Relaxed structures: NaYAgIn

The outermost plane of In on both faces of a (110) film of NaYAgIn was replaced by Zn, Cd or Tl. The film has 12 atoms in its cell. They relaxed, at the in-plane lattice that an earlier step gave it.

A (110) film of NaYAgIn, about 8 Å thick, relaxed in PBE (VASP):
12
Lattice="7.7463 0 0 0 5.1249 0 0 0 18.1294" pbc="T T F"
Na 3.842 2.562 6.192
In 5.867 0 6.521
Y 0.055 2.562 6.543
Ag 1.878 0 6.698
Y 0.079 0 9.065
Na 3.774 0 9.065
Ag 1.855 2.562 9.065
In 5.868 2.562 9.065
Ag 1.878 0 11.432
In 5.867 0 11.609
Y 0.055 2.562 11.587
Na 3.842 2.562 11.938

A (110) film of NaYAgIn, about 8 Å thick, with Zn for the outermost In, relaxed in PBE (VASP):
12
Lattice="7.7463 0 0 0 5.1249 0 0 0 18.7231" pbc="T T F"
Na 3.853 2.562 6.624
Y 0.04 2.562 6.881
Ag 1.791 0 6.979
Zn 6.005 0 7.041
Y 0.025 0 9.362
Na 3.772 0 9.362
Ag 1.835 2.562 9.362
In 5.851 2.562 9.362
Ag 1.791 0 11.744
Zn 6.005 0 11.682
Y 0.04 2.562 11.842
Na 3.853 2.562 12.099

A (110) film of NaYAgIn, about 8 Å thick, with Cd for the outermost In, relaxed in PBE (VASP):
12
Lattice="7.7463 0 0 0 5.1249 0 0 0 18.7231" pbc="T T F"
Na 3.824 2.562 6.559
Cd 5.842 0 6.898
Y 0.102 2.562 6.879
Ag 1.858 0 6.992
Y 0.083 0 9.362
Na 3.769 0 9.362
Ag 1.869 2.562 9.362
In 5.886 2.562 9.362
Ag 1.858 0 11.731
Cd 5.842 0 11.825
Y 0.102 2.562 11.844
Na 3.824 2.562 12.164

A (110) film of NaYAgIn, about 8 Å thick, with Tl for the outermost In, relaxed in PBE (VASP):
12
Lattice="7.7463 0 0 0 5.1249 0 0 0 18.7231" pbc="T T F"
Na 3.832 2.562 6.516
Tl 5.852 0 6.721
Y 0.068 2.562 6.854
Ag 1.869 0 7.004
Y 0.077 0 9.362
Na 3.8 0 9.362
Ag 1.874 2.562 9.362
In 5.865 2.562 9.362
Ag 1.869 0 11.72
Y 0.068 2.562 11.869
Tl 5.852 0 12.002
Na 3.832 2.562 12.207
